Relaxed structures: TaNbN

In TaNbN, every Nb atom was replaced by Zr or Hf. Each began in the structure of TaNbN, and the atoms and the lattice relaxed within its symmetry.

TaZrN (P4/nmm), relaxed in r2SCAN (VASP):
{"group": "P4/nmm", "origin": 2, "cell": {"a": 3.105, "c": 9.216}, "sites": [["N", "2c", 0.25, 0.25, 0.3722], ["Ta", "2c", 0.25, 0.25, 0.6105], ["Zr", "2c", 0.25, 0.25, 0.1265]]}

TaZrN (P4/nmm), relaxed in PBE (VASP):
{"group": "P4/nmm", "origin": 2, "cell": {"a": 3.115, "c": 9.216}, "sites": [["N", "2c", 0.25, 0.25, 0.3726], ["Ta", "2c", 0.25, 0.25, 0.6115], ["Zr", "2c", 0.25, 0.25, 0.1267]]}

TaHfN (P4/nmm), relaxed in r2SCAN (VASP):
{"group": "P4/nmm", "origin": 2, "cell": {"a": 3.112, "c": 8.942}, "sites": [["Hf", "2c", 0.25, 0.25, 0.1204], ["N", "2c", 0.25, 0.25, 0.3665], ["Ta", "2c", 0.25, 0.25, 0.6116]]}
